Relaxed structures: Ag2ScInS4

In Ag2ScInS4, every Ag atom was replaced by Li, Cu or Au. Each began in the structure of Ag2ScInS4, and the atoms and the lattice relaxed within its symmetry.

Ag2ScInS4 (P2221), relaxed in HSE06 (VASP):
{"group": "P222_1", "cell": {"a": 5.887, "b": 11.418, "c": 5.857}, "sites": [["Ag", "2c", 0, 0.3691, 0.25], ["Ag", "2d", 0.5, 0.1202, 0.25], ["In", "2d", 0.5, 0.3774, 0.75], ["S", "2a", 0.2246, 0, 0], ["S", "2b", 0.2598, 0.5, 0], ["S", "4e", 0.2534, 0.249, 0.5177], ["Sc", "2c", 0, 0.1268, 0.75]]}

Ag2ScInS4 (P2221), relaxed in PBEsol (VASP):
{"group": "P222_1", "cell": {"a": 5.767, "b": 11.402, "c": 5.722}, "sites": [["Ag", "2c", 0, 0.3676, 0.25], ["Ag", "2d", 0.5, 0.119, 0.25], ["In", "2d", 0.5, 0.3774, 0.75], ["S", "2a", 0.2328, 0, 0], ["S", "2b", 0.2478, 0.5, 0], ["S", "4e", 0.254, 0.248, 0.5083], ["Sc", "2c", 0, 0.1265, 0.75]]}

Ag2ScInS4 (P2221), relaxed in r2SCAN (VASP):
{"group": "P222_1", "cell": {"a": 5.86, "b": 11.428, "c": 5.823}, "sites": [["Ag", "2c", 0, 0.368, 0.25], ["Ag", "2d", 0.5, 0.1196, 0.25], ["In", "2d", 0.5, 0.3775, 0.75], ["S", "2a", 0.228, 0, 0], ["S", "2b", 0.2554, 0.5, 0], ["S", "4e", 0.2539, 0.2487, 0.5144], ["Sc", "2c", 0, 0.1267, 0.75]]}

Li2ScInS4 (P2221), relaxed in PBEsol (VASP):
{"group": "P222_1", "cell": {"a": 5.662, "b": 11.178, "c": 5.661}, "sites": [["In", "2d", 0.5, 0.3758, 0.75], ["Li", "2c", 0, 0.3736, 0.25], ["Li", "2d", 0.5, 0.1247, 0.25], ["S", "2a", 0.246, 0, 0], ["S", "2b", 0.241, 0.5, 0], ["S", "4e", 0.2482, 0.2488, 0.4977], ["Sc", "2c", 0, 0.1251, 0.75]]}

Li2ScInS4 (P2221), relaxed in r2SCAN (VASP):
{"group": "P222_1", "cell": {"a": 5.695, "b": 11.281, "c": 5.689}, "sites": [["In", "2d", 0.5, 0.3758, 0.75], ["Li", "2c", 0, 0.375, 0.25], ["Li", "2d", 0.5, 0.1249, 0.25], ["S", "2a", 0.2457, 0, 0], ["S", "2b", 0.2436, 0.5, 0], ["S", "4e", 0.2485, 0.2497, 0.4986], ["Sc", "2c", 0, 0.1256, 0.75]]}

Cu2ScInS4 (P2221), relaxed in PBEsol (VASP):
{"group": "P222_1", "cell": {"a": 5.448, "b": 11.072, "c": 5.446}, "sites": [["Cu", "2c", 0, 0.3719, 0.25], ["Cu", "2d", 0.5, 0.1224, 0.25], ["In", "2d", 0.5, 0.3754, 0.75], ["S", "2a", 0.2724, 0, 0], ["S", "2b", 0.2157, 0.5, 0], ["S", "4e", 0.2493, 0.2484, 0.4723], ["Sc", "2c", 0, 0.1246, 0.75]]}

Cu2ScInS4 (P2221), relaxed in r2SCAN (VASP):
{"group": "P222_1", "cell": {"a": 5.495, "b": 11.173, "c": 5.488}, "sites": [["Cu", "2c", 0, 0.3722, 0.25], ["Cu", "2d", 0.5, 0.123, 0.25], ["In", "2d", 0.5, 0.3757, 0.75], ["S", "2a", 0.27, 0, 0], ["S", "2b", 0.22, 0.5, 0], ["S", "4e", 0.2499, 0.2493, 0.4756], ["Sc", "2c", 0, 0.125, 0.75]]}

Au2ScInS4 (P2221), relaxed in r2SCAN (VASP):
{"group": "P222_1", "cell": {"a": 5.828, "b": 12.042, "c": 5.582}, "sites": [["Au", "2c", 0, 0.2902, 0.25], ["Au", "2d", 0.5, 0.0283, 0.25], ["In", "2d", 0.5, 0.401, 0.75], ["S", "2a", 0.1825, 0, 0], ["S", "2b", 0.2262, 0.5, 0], ["S", "4e", 0.2925, 0.2513, 0.5189], ["Sc", "2c", 0, 0.1532, 0.75]]}

Au2ScInS4 (P2221), held on the lattice of Ag2ScInS4, relaxed in HSE06 (VASP):
{"group": "P222_1", "cell": {"a": 5.877, "b": 11.433, "c": 5.855}, "sites": [["Au", "2c", 0, 0.3041, 0.25], ["Au", "2d", 0.5, 0.0349, 0.25], ["In", "2d", 0.5, 0.3984, 0.75], ["S", "2a", 0.1952, 0, 0], ["S", "2b", 0.2358, 0.5, 0], ["S", "4e", 0.2791, 0.2521, 0.5183], ["Sc", "2c", 0, 0.1502, 0.75]]}

Au2ScInS4 (P2221), held on the lattice of Ag2ScInS4, relaxed in PBEsol (VASP):
{"group": "P222_1", "cell": {"a": 5.767, "b": 11.402, "c": 5.722}, "sites": [["Au", "2c", 0, 0.313, 0.25], ["Au", "2d", 0.5, 0.0361, 0.25], ["In", "2d", 0.5, 0.3967, 0.75], ["S", "2a", 0.1875, 0, 0], ["S", "2b", 0.2202, 0.5, 0], ["S", "4e", 0.2906, 0.2492, 0.5047], ["Sc", "2c", 0, 0.1539, 0.75]]}

Au2ScInS4 (P2221), held on the lattice of Ag2ScInS4, relaxed in r2SCAN (VASP):
{"group": "P222_1", "cell": {"a": 5.86, "b": 11.429, "c": 5.823}, "sites": [["Au", "2c", 0, 0.2988, 0.25], ["Au", "2d", 0.5, 0.0309, 0.25], ["In", "2d", 0.5, 0.4004, 0.75], ["S", "2a", 0.1921, 0, 0], ["S", "2b", 0.2289, 0.5, 0], ["S", "4e", 0.2853, 0.2516, 0.5148], ["Sc", "2c", 0, 0.1523, 0.75]]}
